Relaxed structures: KInCl3

In KInCl3, one In atom in 8 (site 2 of 2) was replaced by Ga or Hg. All runs used one cell of 40 atoms, in which the atoms and the lattice relaxed.

KInCl3 (R-3), relaxed in r2SCAN+SOC:
{"group": "R-3", "cell": {"a": 7.8, "c": 17.805}, "sites": [["Cl", "18f", 0.0398, 0.757, 0.0827], ["In", "3a", 0, 0, 0], ["In", "3b", 0, 0, 0.5], ["K", "6c", 0, 0, 0.2272]]}

KInCl3 (R-3), relaxed in HISS:
{"group": "R-3", "cell": {"a": 7.788, "c": 18.077}, "sites": [["Cl", "18f", 0.036, 0.7569, 0.0813], ["In", "3a", 0, 0, 0], ["In", "3b", 0, 0, 0.5], ["K", "6c", 0, 0, 0.2232]]}

KInCl3 (R-3), relaxed in HSE06:
{"group": "R-3", "cell": {"a": 7.825, "c": 18.217}, "sites": [["Cl", "18f", 0.0366, 0.7566, 0.0812], ["In", "3a", 0, 0, 0], ["In", "3b", 0, 0, 0.5], ["K", "6c", 0, 0, 0.223]]}

Ga substituting for In (site 2 of 2) in KInCl3 (R-3), 1 in 8, relaxed in r2SCAN:
{"group": "R-3", "cell": {"a": 15.497, "c": 17.748}, "sites": [["Cl", "18f", 0.0187, 0.877, 0.9169], ["Cl", "18f", 0.0197, 0.373, 0.9234], ["Cl", "18f", 0.0308, 0.8137, 0.2442], ["Cl", "18f", 0.0503, 0.1845, 0.4154], ["Ga", "3b", 0, 0, 0.5], ["In", "3a", 0, 0, 0], ["In", "9d", 0, 0.5, 0.5], ["In", "9e", 0, 0.5, 0], ["K", "6c", 0, 0, 0.2292], ["K", "18f", 0.0059, 0.5087, 0.2294]]}

Ga substituting for In (site 2 of 2) in KInCl3 (R-3), 1 in 8, relaxed in PBEsol:
{"group": "R-3", "cell": {"a": 15.289, "c": 17.779}, "sites": [["Cl", "18f", 0.0189, 0.3106, 0.255], ["Cl", "18f", 0.0193, 0.8761, 0.9168], ["Cl", "18f", 0.027, 0.8105, 0.2458], ["Cl", "18f", 0.0497, 0.1829, 0.4158], ["Ga", "3b", 0, 0, 0.5], ["In", "3a", 0, 0, 0], ["In", "9d", 0, 0.5, 0.5], ["In", "9e", 0, 0.5, 0], ["K", "6c", 0, 0, 0.2264], ["K", "18f", 0.0063, 0.5069, 0.2265]]}

Ga substituting for In (site 2 of 2) in KInCl3 (R-3), 1 in 8, relaxed in r2SCAN+SOC:
{"group": "R-3", "cell": {"a": 15.497, "c": 17.741}, "sites": [["Cl", "18f", 0.0188, 0.8771, 0.9169], ["Cl", "18f", 0.0197, 0.373, 0.9235], ["Cl", "18f", 0.0308, 0.8137, 0.2442], ["Cl", "18f", 0.0503, 0.1846, 0.4154], ["Ga", "3b", 0, 0, 0.5], ["In", "3a", 0, 0, 0], ["In", "9d", 0, 0.5, 0.5], ["In", "9e", 0, 0.5, 0], ["K", "6c", 0, 0, 0.2293], ["K", "18f", 0.0058, 0.5087, 0.2295]]}

Ga substituting for In (site 2 of 2) in KInCl3 (R-3), 1 in 8, relaxed in HISS:
{"group": "R-3", "cell": {"a": 15.495, "c": 17.992}, "sites": [["Cl", "18f", 0.0166, 0.877, 0.9183], ["Cl", "18f", 0.0186, 0.3752, 0.9227], ["Cl", "18f", 0.0306, 0.8148, 0.2477], ["Cl", "18f", 0.0489, 0.1878, 0.4147], ["Ga", "3b", 0, 0, 0.5], ["In", "3a", 0, 0, 0], ["In", "9d", 0, 0.5, 0.5], ["In", "9e", 0, 0.5, 0], ["K", "6c", 0, 0, 0.225], ["K", "18f", 0.0047, 0.5058, 0.2253]]}

Ga substituting for In (site 2 of 2) in KInCl3 (R-3), 1 in 8, relaxed in HSE06:
{"group": "R-3", "cell": {"a": 15.568, "c": 18.126}, "sites": [["Cl", "18f", 0.0171, 0.877, 0.9184], ["Cl", "18f", 0.0189, 0.3749, 0.9231], ["Cl", "18f", 0.0303, 0.8145, 0.2476], ["Cl", "18f", 0.049, 0.1873, 0.4146], ["Ga", "3b", 0, 0, 0.5], ["In", "3a", 0, 0, 0], ["In", "9d", 0, 0.5, 0.5], ["In", "9e", 0, 0.5, 0], ["K", "6c", 0, 0, 0.2249], ["K", "18f", 0.0048, 0.506, 0.2254]]}

Hg substituting for In (site 2 of 2) in KInCl3 (R-3), 1 in 8, relaxed in r2SCAN:
{"group": "R-3", "cell": {"a": 15.476, "c": 17.786}, "sites": [["Cl", "18f", 0.0164, 0.8755, 0.9168], ["Cl", "18f", 0.0203, 0.3099, 0.254], ["Cl", "18f", 0.0265, 0.8096, 0.2467], ["Cl", "18f", 0.0503, 0.1852, 0.4149], ["Hg", "3b", 0, 0, 0.5], ["In", "3a", 0, 0, 0], ["In", "9d", 0, 0.5, 0.5], ["In", "9e", 0, 0.5, 0], ["K", "6c", 0, 0, 0.2302], ["K", "18f", 0.0071, 0.5058, 0.2288]]}

Hg substituting for In (site 2 of 2) in KInCl3 (R-3), 1 in 8, relaxed in PBEsol:
{"group": "R-3", "cell": {"a": 15.253, "c": 17.819}, "sites": [["Cl", "18f", 0.0176, 0.3059, 0.2534], ["Cl", "18f", 0.0176, 0.8749, 0.9167], ["Cl", "18f", 0.0229, 0.806, 0.2473], ["Cl", "18f", 0.0515, 0.1833, 0.4152], ["Hg", "3b", 0, 0, 0.5], ["In", "3a", 0, 0, 0], ["In", "9d", 0, 0.5, 0.5], ["In", "9e", 0, 0.5, 0], ["K", "6c", 0, 0, 0.2277], ["K", "18f", 0.0081, 0.5053, 0.2269]]}

Hg substituting for In (site 2 of 2) in KInCl3 (R-3), 1 in 8, relaxed in r2SCAN+SOC:
{"group": "R-3", "cell": {"a": 15.471, "c": 17.779}, "sites": [["Cl", "18f", 0.0165, 0.8756, 0.9168], ["Cl", "18f", 0.0199, 0.31, 0.2545], ["Cl", "18f", 0.0269, 0.8097, 0.2463], ["Cl", "18f", 0.0507, 0.1849, 0.4149], ["Hg", "3b", 0, 0, 0.5], ["In", "3a", 0, 0, 0], ["In", "9d", 0, 0.5, 0.5], ["In", "9e", 0, 0.5, 0], ["K", "6c", 0, 0, 0.2304], ["K", "18f", 0.0073, 0.5063, 0.2291]]}

Hg substituting for In (site 2 of 2) in KInCl3 (R-3), 1 in 8, relaxed in HSE06:
{"group": "R-3", "cell": {"a": 15.537, "c": 18.162}, "sites": [["Cl", "18f", 0.0152, 0.8756, 0.9183], ["Cl", "18f", 0.0209, 0.3761, 0.9227], ["Cl", "18f", 0.029, 0.8123, 0.2479], ["Cl", "18f", 0.0497, 0.1863, 0.4142], ["Hg", "3b", 0, 0, 0.5], ["In", "3a", 0, 0, 0], ["In", "9d", 0, 0.5, 0.5], ["In", "9e", 0, 0.5, 0], ["K", "6c", 0, 0, 0.2253], ["K", "18f", 0.0067, 0.5059, 0.225]]}
